In2Al3P4As (R3m)

The starting structure is that of AlP (F-43m), with 2/5 of the Al replaced by In and 1/5 of the P replaced by As in one ordered arrangement.

Structure relaxed by PBEsol in the program VASP. Also run on that structure: r2SCAN (VASP). Relaxed separately: the machine-learned potential PET-OMat-S+D3(BJ).

Computing times, on virtual CPUs of a shared server
Method | k-points | One run
PBEsol (VASP) | 8×8×8 | 5.2 min on 1 CPU
r2SCAN (VASP) | 8×8×8 | 12 min on 2 CPUs
PET-OMat-S+D3(BJ) | n/a | under 1 s on 1 CPU
One run is the wall time to compute the 10-atom cell from scratch, at fixed geometry with those k-points, plus any analysis of its bands, orbitals and charges, which differs between methods.

The formation energy's elemental references include orthorhombic P.

The crystal is trigonal (R3m). Its primitive cell in extended XYZ format, in Å:
10
Lattice="-4.0126 0 0 -2.0063 3.475 0 2.0063 -1.1583 -16.3754" pbc="T T T"
Al 0 0 -0.041
Al -2.006 1.158 -3.132
Al 0 0 -9.867
P -2.006 1.158 -0.759
P 0 0 -7.512
P -2.006 1.158 -10.576
P -4.013 2.317 -14.063
As -4.013 2.317 -3.95
In -4.013 2.317 -6.573
In -2.006 1.158 -13.123

Property | Method and value
Band gap (eV) | PBEsol gives 1.27, r2SCAN gives 1.69
Formation energy (eV/atom) | PBEsol gives −0.385, PET-OMat-S+D3(BJ) gives −0.375
Volume per atom (Å³) | PBEsol gives 22.83, PET-OMat-S+D3(BJ) gives 22.75
Bulk modulus (GPa) | PET-OMat-S+D3(BJ) gives 75
Harmonic-mean electron mass (m_e) | PBEsol gives 0.347
Harmonic-mean hole mass (m_e) | PBEsol gives 0.25
Highest TO phonon at Γ (cm⁻¹) | PBEsol gives 454, PET-OMat-S+D3(BJ) gives 465

In PBEsol the gap is indirect; the valence edge is mainly P p.

At 0 K, PBEsol finds no imaginary vibration at the zone centre.